Relaxed structures: PdNiGeSi

Films of PdNiGeSi with (010) faces were cut to different thicknesses. Each has the bulk's composition, and bare surfaces. Indices refer to the conventional cell of the ordered crystal (P21/m). The in-plane lattice was held at the bulk's, and all atoms relaxed.

The (010) surface of PdNiGeSi (P21/m), 3.4 Å film, relaxed in PBEsol:
8
Lattice="5.9967 0 0 -0.0333 5.4059 0 0 0 14.7138" pbc="T T F"
Ge 2.942 3.962 5.824
Si 0.002 1.616 6.799
Ni 4.176 2.692 7.315
Pd 4.355 5.397 7.346
Pd 1.608 0.009 7.368
Ni 1.787 2.714 7.399
Si 5.962 3.79 7.914
Ge 3.022 1.444 8.89

The (010) surface of PdNiGeSi (P21/m), 5.1 Å film, relaxed in PBEsol:
12
Lattice="5.9967 0 0 -0.0333 5.4059 0 0 0 16.4275" pbc="T T F"
Ge 2.57 4.27 6.518
Pd 4.866 5.325 6.526
Si 0.288 1.857 6.71
Ni 4.19 2.672 6.887
Pd 1.157 0.067 8.214
Ge 3.455 0.967 8.214
Ni 1.843 2.723 8.214
Si 5.586 3.743 8.214
Ni 4.19 2.672 9.541
Si 0.288 1.857 9.717
Ge 2.57 4.27 9.91
Pd 4.866 5.325 9.901

The (010) surface of PdNiGeSi (P21/m), 6.9 Å film, relaxed in PBEsol:
16
Lattice="5.9967 0 0 -0.0333 5.4059 0 0 0 18.1413" pbc="T T F"
Ge 2.496 4.315 6.425
Pd 4.772 5.323 6.6
Si 0.219 1.841 6.684
Ni 4.13 2.697 6.819
Ni 1.738 2.744 8.136
Pd 1.111 0.045 8.159
Ge 3.423 1.093 8.26
Si 5.492 3.664 8.268
Si 0.471 1.742 9.873
Ge 2.541 4.313 9.882
Ni 4.225 2.662 10.005
Pd 4.852 5.361 9.983
Ni 1.833 2.709 11.322
Pd 1.191 0.083 11.541
Si 5.744 3.565 11.458
Ge 3.468 1.09 11.716
